AlInGa2As3Sb (Amm2)

This crystal was modelled from In2Ga2P3Sb (Amm2; itself made from In4P3As by substitution) by replacing P by As, then replacing 50% of the In by Al in an ordered pattern.

How was it computed?
Structure relaxed by r2SCAN in our DFT code. Relaxed separately: the hybrid HSE06 (VASP) and PBEsol (our DFT code).

Computing times, on virtual CPUs of a shared AMD EPYC server
Method | k-points | One run
r2SCAN (our DFT code) | 7×4×4 | 68 s on 1 CPU
r2SCAN (VASP) | 7×4×4 | not given
PBEsol (our DFT code) | 7×4×4 | 43 s on 1 CPU
OFR2 (VASP) | 7×4×4 | not given
r2SCAN+SOC (our DFT code) | 7×4×4 | 79 s on 2 CPUs
HSE03 (VASP) | 4×2×2 | not given
HSE06 (VASP) | 4×2×2 | not given
HSE06 (our DFT code) | 4×2×2 | 64 s on 1 CPU
One run is the wall time to compute the 8-atom cell from scratch, at fixed geometry with those k-points, plus any analysis of its bands, orbitals and charges, which differs between methods. Semilocal runs correct the energies, forces and stresses of HSE03 (VASP), HSE06 (VASP) and HSE06 (our DFT code) for a coarse k-mesh, and a single run's time leaves them out.

Spin-orbit coupling is left out of the properties listed below, though the crystal holds Sb. The HSE06 k-mesh is coarse, which can put its gap about 0.1 eV off.

Where are the atoms?
data_AlInGa2As3Sb
_symmetry_space_group_name_H-M 'Amm2'
_symmetry_Int_Tables_number 38
_cell_length_a 4.158
_cell_length_b 8.367
_cell_length_c 11.837
_cell_angle_alpha 90
_cell_angle_beta 90
_cell_angle_gamma 90
loop_
_atom_site_label
_atom_site_fract_x
_atom_site_fract_y
_atom_site_fract_z
As1 0 0.2381 0.1293
As2 0.5 0 0.8733
Ga1 0.5 0.2584 0.2459
Al1 0 0 0.998
In1 0 0 0.5125
Sb1 0.5 0 0.3659

What does the calculation predict?
Property | r2SCAN | HSE06 | PBEsol
Band gap (eV) | 0.00 | 0.32 | 0.00
Formation energy (eV/atom) | −0.355 | −0.362 | −0.205
Volume per atom (Å³) | 25.74 | 25.73 | 25.55
Bulk modulus (GPa) | n/a | n/a | 60

It has no band gap in r2SCAN. The tight-binding model GFN1-xTB has no result, as it failed a test of convergence.

What is known of its stability?
At 0 K, r2SCAN finds no imaginary vibration at the zone centre. Its r2SCAN energy of mixing from In2Ga2As3Sb and Al2Ga2As3Sb in the Amm2 structure is +28 meV/atom.